Orthorhombic SrCr2P2O10 from first principles

The starting structure is that of CaV2P2O10 (Fdd2), with V replaced by Cr, and Ca replaced by Sr.

VASP relaxed the atoms and the lattice in PBE+U, with PBE PAW potentials (O, P, Cr_pv, Sr_sv), a 520 eV cutoff, Gaussian smearing of 0.05 eV, U = 3.7 eV on Cr d and 4×4×4 k-points along the computed cell's own vectors. r2SCAN was run once at that geometry, with no U, from the same starting spins. Its potential for Cr has the 3p shell in the core. The spins are collinear and spin–orbit coupling is left out, so no moment has an orbital part. An atom's moment is the part within a sphere round it, so the atoms' moments needn't add up to the cell's. In a test, such moments on V to Ni lay typically 0.2 to 0.4 μB from measured ordered moments. In a test, a search of spin orders like the one below ended with antiparallel spins for three in four known antiferromagnets, and with parallel ones for seven in eight ferromagnets.

Computing times, on virtual CPUs of a shared Intel Xeon server
Method | k-points | Work | Runs | Total CPU time
PBE+U (VASP) | 4×4×4 | 1 cell of 30 atoms, relaxed | 5 | 8 h
r2SCAN (VASP) | 4×4×4 | 1 cell of 30 atoms, fixed geometry | 1 | 2.1 h
A total includes any relaxation, mostly from another method's geometry, and further runs for band edges, spin states, other properties or references, whose cells and meshes can differ.

In a metal, r2SCAN tends to overstate moments. The PBE+U formation energy is against the pure elements, each relaxed by the same method but with no U on Cr. It includes the fitted corrections of Wang et al. (2021) that the Materials Project uses: −0.687 eV for each O and −1.999 eV for each Cr. In a test on known compounds, such values lay typically 0.05 eV per atom from measured enthalpies, and over 0.18 in one case of ten. It doesn't show whether the crystal is stable against other compounds.

The crystal is orthorhombic, Fddd (No. 70, origin choice 1), with a = 7.317 Å, b = 11.835 Å, c = 16.108 Å. These and the sites are of the conventional cell, and the computed one has 30 atoms.

Element | Site | Position | Spin moment in PBE+U (μB) | Spin moment in r2SCAN (μB)
O | 32h | 0.3304, 0.0092, 0.1515 | −0.02 | −0.01
O | 16g | 0, 0, 0.0839 | −0.50 | −0.42
O | 32h | 0.2580, 0.1441, 0.0158 | −0.02 | −0.01
P | 16g | 0, 0, 0.2909 | 0.00 | 0.01
Cr | 16c | 0.1250, 0.1250, 0.1250 | 2.59 | 2.42
Sr | 8b | 0, 0, 1/2 | 0.00 | 0.00

Property | Method and value
Net spin moment of the 30-atom cell | PBE+U gives 8.00 μB, r2SCAN gives 8.01 μB
Formation energy | PBE+U gives −2.607 eV/atom
Volume | PBE+U gives 11.62 Å³ per atom

In PBE+U the state given has antiparallel spins that don't cancel, and no gap or one of under 0.1 eV. Its spins started with sizes of 4 μB on Cr. The crystal was first relaxed from a start with parallel spins, and two other patterns of signs were then tried at that geometry. The first state is the one given. The nearest other had antiparallel spins that cancel, and lay 70 meV per atom of Cr above it. An order that wasn't tried may lie lower. The relaxation kept the symmetry of the atoms and their starting spins. Any distortions of under 0.02 Å were then averaged out. The crystal started in the space group Fdd2 and ended in Fddd.